Computed properties of V3Cu (Cmmm)

The starting structure is a calculated one from the Alexandria database (agm005543345).

VASP relaxed the cell in r2SCAN, with PBE PAW potentials (V_sv, Cu), a 500 eV cutoff, Gaussian smearing of 0.1 eV. A copy was also relaxed with PBEsol (VASP).

Computing times, on virtual CPUs of a shared AMD EPYC server
Method | k-points | One run
r2SCAN (VASP) | 15×15×4 | 7.7 min on 2 CPUs
PBEsol (VASP) | 15×15×4 | 2.5 min on 1 CPU
mBEEF (VASP) | 15×15×4 | 6.8 min on 2 CPUs
rSCAN (VASP) | 15×15×4 | 6.4 min on 2 CPUs
HSE06 (VASP) | 12×12×4 | 34 min on 16 CPUs
RPA@r2SCAN (VASP) | n/a | 55 min on 16 CPUs
One run is the wall time to compute the 4-atom cell from scratch, at fixed geometry with those k-points, plus any analysis of its bands, orbitals and charges, which differs between methods. HSE06 (VASP) takes its exact exchange from every second k-point along each axis. The RPA's time for a cell covers about twenty starts of its program, on the primitive cell and several k-meshes, which count as one run.

The thermal expansion is from quasi-harmonic theory to first order, for the perfect crystal. Against 74 measured crystals, r2SCAN's mean coefficient was typically 10% off, and one time in ten 30% or more. PBEsol's was no worse, at 9% and 21%. The phonons were computed in supercells, with k-meshes of their own and a smearing of 0.3 eV. The learned potential's expansion is only a rough guide: typically 10% off PBEsol's, and at times a third or more. A metal's electrons add a small part, which the learned potential leaves out. The heat capacity is that of harmonic phonons and any free electrons at the static lattice, with the work of expansion. Against 65 measured crystals, the heat capacity in r2SCAN or PBEsol was typically 1.5% off, and one time in ten 5% or more.

Orthorhombic, Cmmm (No. 65), with a = 3.086 Å, b = 3.908 Å, c = 8.499 Å
V 2a (0, 0, 0), 4l (0, 1/2, 0.252)
Cu 2d (0, 0, 1/2)

At 0 K, r2SCAN finds no imaginary vibration at the zone centre. The RPA's numerical error is about 5 meV per atom in a crystal with a clear gap and 15 in one without, or at times three times that, so it doesn't resolve smaller differences. In RPA@r2SCAN (VASP), at the r2SCAN geometry, this crystal's formation energy from the elements is 0.031 eV/atom.

Method | Formation energy (eV/atom) | Volume per atom (Å³) | Mean linear thermal expansion coefficient at 300 K (10⁻⁶/K) | Heat capacity at constant pressure at 300 K (J/(K·mol of atoms))
r2SCAN | 0.011 | 12.81 | 8.90 | 23.8
PBEsol | 0.011 | 12.53 | 9.04 | 23.8

It has no band gap in r2SCAN, and the states at the Fermi level are mainly V d. It has none in HSE06 either.